Hf3PdNi2 (P4/mmm)

Hf3PdNi2 was modelled from Sc3PdNi2 (P4/mmm) by replacing Sc by Hf.

How was it computed?
Structure relaxed by r2SCAN in our DFT code. Relaxed separately: the hybrid HSE06 (our DFT code) and PBEsol (our DFT code).

Computing times, on virtual CPUs of a shared AMD EPYC server
Method | k-points | One run
r2SCAN (our DFT code) | 12×12×4 | 59 s on 1 CPU
r2SCAN (VASP) | 12×12×4 | not given
PBEsol (our DFT code) | 12×12×4 | 37 s on 1 CPU
r2SCAN+rVV10 (our DFT code) | 12×12×4 | 49 s on 1 CPU
HSE06 (our DFT code) | 10×10×3 | 40 s on 6 CPUs
RPA@r2SCAN (VASP) | n/a | not given
PBEsol+DMFT (w2dynamics) | 12×12×4 | not given
One run is the wall time to compute the 6-atom cell from scratch, at fixed geometry with those k-points, plus any analysis of its bands, orbitals and charges, which differs between methods. The RPA's time for a cell covers about twenty starts of its program, on the primitive cell and several k-meshes, which count as one run. DMFT's k-points and times are for primitive cells, which can have fewer atoms, and one run covers its bands and all the iterations of its loop.

A machine-learned potential finds that this structure, once disturbed, distorts and gains at least 40 meV per atom. The properties listed below are for a state with no moment on Ni. HSE06 tends to make a metal's bands too wide and its moments too large, so a GGA is often nearer to measurement. The density of states is a broadened average over interpolated bands, and can be 20% or more from the value at the Fermi level itself.

Where are the atoms?
The crystal is tetragonal (P4/mmm). Its primitive cell in POSCAR format:
Hf3PdNi2
1.0
3.1881 0 0
0 3.1881 0
0 0 9.7756
Hf Ni Pd
3 2 1
Direct
0 0 0
0 0 0.3201
0 0 0.6799
0.5 0.5 0.159
0.5 0.5 0.841
0.5 0.5 0.5

What is known of its stability?
At 0 K, PBEsol finds no imaginary vibration at the zone centre, though the machine-learned potential MACE-MPA-0 finds it unstable, with imaginary vibration in a supercell of 24 atoms (down to 74i cm⁻¹). The RPA's numerical error is about 5 meV per atom in a crystal with a clear gap and 15 in one without, or at times three times that, so it doesn't resolve smaller differences. Its formation energies count from magnetic elements whose own energies can be 0.1 to 0.2 eV per atom off. In RPA@r2SCAN (VASP), at the r2SCAN geometry, this crystal's formation energy from the elements is −0.459 eV/atom.

What does the calculation predict?
Formation energy (eV/atom): r2SCAN gives −0.456, HSE06 gives −0.452, PBEsol gives −0.481
Volume per atom (Å³): r2SCAN gives 16.56, HSE06 gives 16.71, PBEsol gives 16.23
Bulk modulus (GPa): r2SCAN gives 161, HSE06 gives 157, PBEsol gives 165
Density of states at E_F (states/eV per atom): r2SCAN gives 0.86, HSE06 gives 0.65, PBEsol gives 0.95
Shear modulus (GPa): r2SCAN gives 36, HSE06 gives 50, PBEsol gives 37
Debye temperature from elasticity (K): r2SCAN gives 223, HSE06 gives 262, PBEsol gives 224

It has no band gap in r2SCAN, and the states at the Fermi level are mainly Hf d and Ni d. It has none in HSE06 either. Dynamical mean-field theory (PBEsol+DMFT in w2dynamics; U = 8.5 eV and J = 0.93 eV on Ni d; U = 5.1 eV and J = 0.7 eV on Pd d) describes the paramagnet at 600 K. Such results depend on U and J. The paramagnet is a Fermi liquid. It has a mass enhancement of 1.1 and no large unscreened d moment.